Relaxed structures: Ca2Ir4InGe3

In Ca2Ir4InGe3, one Ir atom in 12 (site 1 of 3) was replaced by Co, Ni or Pt. All runs used one cell of 30 atoms, in which the atoms and the lattice relaxed.

Ca2Ir4InGe3 (C222), relaxed in r2SCAN:
{"group": "C222", "cell": {"a": 5.945, "b": 5.949, "c": 10.563}, "sites": [["Ca", "4k", 0.25, 0.25, 0.2397], ["Ge", "2d", 0, 0, 0.5], ["Ge", "4k", 0.25, 0.25, 0.8763], ["In", "2c", 0, 0.5, 0.5], ["Ir", "2a", 0, 0, 0], ["Ir", "2b", 0, 0.5, 0], ["Ir", "4k", 0.25, 0.25, 0.6459]]}

Ca2Ir4InGe3 (C222), relaxed in PBEsol:
{"group": "C222", "cell": {"a": 5.904, "b": 5.908, "c": 10.571}, "sites": [["Ca", "4k", 0.25, 0.25, 0.2392], ["Ge", "2d", 0, 0, 0.5], ["Ge", "4k", 0.25, 0.25, 0.8754], ["In", "2c", 0, 0.5, 0.5], ["Ir", "2a", 0, 0, 0], ["Ir", "2b", 0, 0.5, 0], ["Ir", "4k", 0.25, 0.25, 0.646]]}

Ca2Ir4InGe3 (C222), relaxed in r2SCAN+rVV10:
{"group": "C222", "cell": {"a": 5.92, "b": 5.924, "c": 10.543}, "sites": [["Ca", "4k", 0.25, 0.25, 0.2397], ["Ge", "2d", 0, 0, 0.5], ["Ge", "4k", 0.25, 0.25, 0.876], ["In", "2c", 0, 0.5, 0.5], ["Ir", "2a", 0, 0, 0], ["Ir", "2b", 0, 0.5, 0], ["Ir", "4k", 0.25, 0.25, 0.646]]}

Ca2Ir4InGe3 (C222), relaxed in HSE06:
{"group": "C222", "cell": {"a": 5.939, "b": 5.942, "c": 10.551}, "sites": [["Ca", "4k", 0.25, 0.25, 0.24], ["Ge", "2d", 0, 0, 0.5], ["Ge", "4k", 0.25, 0.25, 0.877], ["In", "2c", 0, 0.5, 0.5], ["Ir", "2a", 0, 0, 0], ["Ir", "2b", 0, 0.5, 0], ["Ir", "4k", 0.25, 0.25, 0.6463]]}

Co substituting for Ir (site 1 of 3) in Ca2Ir4InGe3 (C222), 1 in 12, relaxed in r2SCAN:
{"group": "C222", "cell": {"a": 5.92, "b": 17.766, "c": 10.569}, "sites": [["Ca", "4k", 0.25, 0.25, 0.762], ["Ca", "8l", 0.2461, 0.416, 0.2392], ["Co", "2a", 0, 0, 0], ["Ge", "2d", 0, 0, 0.5], ["Ge", "4h", 0, 0.3338, 0.5], ["Ge", "4k", 0.25, 0.25, 0.1228], ["Ge", "8l", 0.242, 0.0804, 0.8784], ["In", "2c", 0, 0.5, 0.5], ["In", "4h", 0, 0.1667, 0.5], ["Ir", "2b", 0, 0.5, 0], ["Ir", "4g", 0, 0.1655, 0], ["Ir", "4g", 0, 0.3347, 0], ["Ir", "4k", 0.25, 0.25, 0.3533], ["Ir", "8l", 0.2482, 0.0828, 0.6473]]}

Co substituting for Ir (site 1 of 3) in Ca2Ir4InGe3 (C222), 1 in 12, relaxed in PBEsol:
{"group": "C222", "cell": {"a": 5.878, "b": 17.645, "c": 10.573}, "sites": [["Ca", "4k", 0.25, 0.25, 0.7625], ["Ca", "8l", 0.2458, 0.416, 0.2389], ["Co", "2a", 0, 0, 0], ["Ge", "2d", 0, 0, 0.5], ["Ge", "4h", 0, 0.3337, 0.5], ["Ge", "4k", 0.25, 0.25, 0.1236], ["Ge", "8l", 0.2413, 0.0803, 0.8777], ["In", "2c", 0, 0.5, 0.5], ["In", "4h", 0, 0.1667, 0.5], ["Ir", "2b", 0, 0.5, 0], ["Ir", "4g", 0, 0.1657, 0], ["Ir", "4g", 0, 0.3348, 0], ["Ir", "4k", 0.25, 0.25, 0.3532], ["Ir", "8l", 0.2483, 0.0828, 0.6476]]}

Co substituting for Ir (site 1 of 3) in Ca2Ir4InGe3 (C222), 1 in 12, relaxed in r2SCAN+rVV10:
{"group": "C222", "cell": {"a": 5.894, "b": 17.69, "c": 10.548}, "sites": [["Ca", "4k", 0.25, 0.25, 0.762], ["Ca", "8l", 0.2461, 0.416, 0.2393], ["Co", "2a", 0, 0, 0], ["Ge", "2d", 0, 0, 0.5], ["Ge", "4h", 0, 0.3338, 0.5], ["Ge", "4k", 0.25, 0.25, 0.123], ["Ge", "8l", 0.2418, 0.0804, 0.8781], ["In", "2c", 0, 0.5, 0.5], ["In", "4h", 0, 0.1667, 0.5], ["Ir", "2b", 0, 0.5, 0], ["Ir", "4g", 0, 0.1655, 0], ["Ir", "4g", 0, 0.3347, 0], ["Ir", "4k", 0.25, 0.25, 0.3531], ["Ir", "8l", 0.2483, 0.0829, 0.6475]]}

Co substituting for Ir (site 1 of 3) in Ca2Ir4InGe3 (C222), 1 in 12, relaxed in HSE06:
{"group": "C222", "cell": {"a": 5.923, "b": 17.777, "c": 10.526}, "sites": [["Ca", "4k", 0.25, 0.25, 0.7608], ["Ca", "8l", 0.2464, 0.4161, 0.2385], ["Co", "2a", 0, 0, 0], ["Ge", "2d", 0, 0, 0.5], ["Ge", "4h", 0, 0.3341, 0.5], ["Ge", "4k", 0.25, 0.25, 0.1225], ["Ge", "8l", 0.2428, 0.0808, 0.88], ["In", "2c", 0, 0.5, 0.5], ["In", "4h", 0, 0.1663, 0.5], ["Ir", "2b", 0, 0.5, 0], ["Ir", "4g", 0, 0.1658, 0], ["Ir", "4g", 0, 0.3343, 0], ["Ir", "4k", 0.25, 0.25, 0.3538], ["Ir", "8l", 0.2477, 0.0825, 0.6481]]}

Ni substituting for Ir (site 1 of 3) in Ca2Ir4InGe3 (C222), 1 in 12, relaxed in r2SCAN:
{"group": "C222", "cell": {"a": 5.93, "b": 17.737, "c": 10.59}, "sites": [["Ca", "4k", 0.25, 0.25, 0.7603], ["Ca", "8l", 0.247, 0.4159, 0.2405], ["Ge", "2d", 0, 0, 0.5], ["Ge", "4h", 0, 0.3339, 0.5], ["Ge", "4k", 0.25, 0.25, 0.1234], ["Ge", "8l", 0.2459, 0.0814, 0.8773], ["In", "2c", 0, 0.5, 0.5], ["In", "4h", 0, 0.1666, 0.5], ["Ir", "2b", 0, 0.5, 0], ["Ir", "4g", 0, 0.1652, 0], ["Ir", "4g", 0, 0.3344, 0], ["Ir", "4k", 0.25, 0.25, 0.3534], ["Ir", "8l", 0.2488, 0.083, 0.6473], ["Ni", "2a", 0, 0, 0]]}

Ni substituting for Ir (site 1 of 3) in Ca2Ir4InGe3 (C222), 1 in 12, relaxed in PBEsol:
{"group": "C222", "cell": {"a": 5.887, "b": 17.609, "c": 10.601}, "sites": [["Ca", "4k", 0.25, 0.25, 0.7608], ["Ca", "8l", 0.2467, 0.4159, 0.24], ["Ge", "2d", 0, 0, 0.5], ["Ge", "4h", 0, 0.3339, 0.5], ["Ge", "4k", 0.25, 0.25, 0.1243], ["Ge", "8l", 0.245, 0.0812, 0.8766], ["In", "2c", 0, 0.5, 0.5], ["In", "4h", 0, 0.1666, 0.5], ["Ir", "2b", 0, 0.5, 0], ["Ir", "4g", 0, 0.1654, 0], ["Ir", "4g", 0, 0.3345, 0], ["Ir", "4k", 0.25, 0.25, 0.3533], ["Ir", "8l", 0.2488, 0.083, 0.6475], ["Ni", "2a", 0, 0, 0]]}

Ni substituting for Ir (site 1 of 3) in Ca2Ir4InGe3 (C222), 1 in 12, relaxed in r2SCAN+rVV10:
{"group": "C222", "cell": {"a": 5.903, "b": 17.655, "c": 10.576}, "sites": [["Ca", "4k", 0.25, 0.25, 0.7604], ["Ca", "8l", 0.247, 0.4159, 0.2405], ["Ge", "2d", 0, 0, 0.5], ["Ge", "4h", 0, 0.3339, 0.5], ["Ge", "4k", 0.25, 0.25, 0.1237], ["Ge", "8l", 0.2456, 0.0814, 0.8769], ["In", "2c", 0, 0.5, 0.5], ["In", "4h", 0, 0.1666, 0.5], ["Ir", "2b", 0, 0.5, 0], ["Ir", "4g", 0, 0.1652, 0], ["Ir", "4g", 0, 0.3344, 0], ["Ir", "4k", 0.25, 0.25, 0.3532], ["Ir", "8l", 0.2488, 0.083, 0.6475], ["Ni", "2a", 0, 0, 0]]}

Ni substituting for Ir (site 1 of 3) in Ca2Ir4InGe3 (C222), 1 in 12, relaxed in HSE06:
{"group": "C222", "cell": {"a": 5.919, "b": 17.704, "c": 10.597}, "sites": [["Ca", "4k", 0.25, 0.25, 0.7591], ["Ca", "8l", 0.2474, 0.4159, 0.2408], ["Ge", "2d", 0, 0, 0.5], ["Ge", "4h", 0, 0.3341, 0.5], ["Ge", "4k", 0.25, 0.25, 0.1232], ["Ge", "8l", 0.2478, 0.0822, 0.8778], ["In", "2c", 0, 0.5, 0.5], ["In", "4h", 0, 0.1665, 0.5], ["Ir", "2b", 0, 0.5, 0], ["Ir", "4g", 0, 0.1652, 0], ["Ir", "4g", 0, 0.3339, 0], ["Ir", "4k", 0.25, 0.25, 0.3533], ["Ir", "8l", 0.2486, 0.0828, 0.6481], ["Ni", "2a", 0, 0, 0]]}

Pt substituting for Ir (site 1 of 3) in Ca2Ir4InGe3 (C222), 1 in 12, relaxed in r2SCAN:
{"group": "C222", "cell": {"a": 5.924, "b": 17.775, "c": 10.662}, "sites": [["Ca", "4k", 0.25, 0.25, 0.7577], ["Ca", "8l", 0.2483, 0.0835, 0.2413], ["Ge", "2d", 0, 0, 0.5], ["Ge", "4h", 0, 0.3334, 0.5], ["Ge", "4k", 0.25, 0.25, 0.1252], ["Ge", "8l", 0.244, 0.4146, 0.8735], ["In", "2c", 0, 0.5, 0.5], ["In", "4h", 0, 0.1665, 0.5], ["Ir", "2b", 0, 0.5, 0], ["Ir", "4g", 0, 0.166, 0], ["Ir", "4g", 0, 0.3325, 0], ["Ir", "4k", 0.25, 0.25, 0.3541], ["Ir", "8l", 0.2492, 0.4165, 0.6461], ["Pt", "2a", 0, 0, 0]]}

Pt substituting for Ir (site 1 of 3) in Ca2Ir4InGe3 (C222), 1 in 12, relaxed in PBEsol:
{"group": "C222", "cell": {"a": 5.884, "b": 17.656, "c": 10.664}, "sites": [["Ca", "4k", 0.25, 0.25, 0.7582], ["Ca", "8l", 0.2486, 0.0836, 0.2409], ["Ge", "2d", 0, 0, 0.5], ["Ge", "4h", 0, 0.3335, 0.5], ["Ge", "4k", 0.25, 0.25, 0.126], ["Ge", "8l", 0.2444, 0.4148, 0.8729], ["In", "2c", 0, 0.5, 0.5], ["In", "4h", 0, 0.1666, 0.5], ["Ir", "2b", 0, 0.5, 0], ["Ir", "4g", 0, 0.1661, 0], ["Ir", "4g", 0, 0.3325, 0], ["Ir", "4k", 0.25, 0.25, 0.354], ["Ir", "8l", 0.2495, 0.4166, 0.6462], ["Pt", "2a", 0, 0, 0]]}

Pt substituting for Ir (site 1 of 3) in Ca2Ir4InGe3 (C222), 1 in 12, relaxed in r2SCAN+rVV10:
{"group": "C222", "cell": {"a": 5.898, "b": 17.697, "c": 10.642}, "sites": [["Ca", "4k", 0.25, 0.25, 0.7578], ["Ca", "8l", 0.2484, 0.0835, 0.2413], ["Ge", "2d", 0, 0, 0.5], ["Ge", "4h", 0, 0.3334, 0.5], ["Ge", "4k", 0.25, 0.25, 0.1255], ["Ge", "8l", 0.2441, 0.4147, 0.8733], ["In", "2c", 0, 0.5, 0.5], ["In", "4h", 0, 0.1665, 0.5], ["Ir", "2b", 0, 0.5, 0], ["Ir", "4g", 0, 0.166, 0], ["Ir", "4g", 0, 0.3325, 0], ["Ir", "4k", 0.25, 0.25, 0.354], ["Ir", "8l", 0.2493, 0.4165, 0.6463], ["Pt", "2a", 0, 0, 0]]}

Pt substituting for Ir (site 1 of 3) in Ca2Ir4InGe3 (C222), 1 in 12, relaxed in HSE06:
{"group": "C222", "cell": {"a": 5.913, "b": 17.742, "c": 10.664}, "sites": [["Ca", "4k", 0.25, 0.25, 0.7574], ["Ca", "8l", 0.2484, 0.0836, 0.2418], ["Ge", "2d", 0, 0, 0.5], ["Ge", "4h", 0, 0.3335, 0.5], ["Ge", "4k", 0.25, 0.25, 0.1245], ["Ge", "8l", 0.2436, 0.4145, 0.8741], ["In", "2c", 0, 0.5, 0.5], ["In", "4h", 0, 0.1666, 0.5], ["Ir", "2b", 0, 0.5, 0], ["Ir", "4g", 0, 0.1659, 0], ["Ir", "4g", 0, 0.3325, 0], ["Ir", "4k", 0.25, 0.25, 0.3536], ["Ir", "8l", 0.2493, 0.4165, 0.6467], ["Pt", "2a", 0, 0, 0]]}
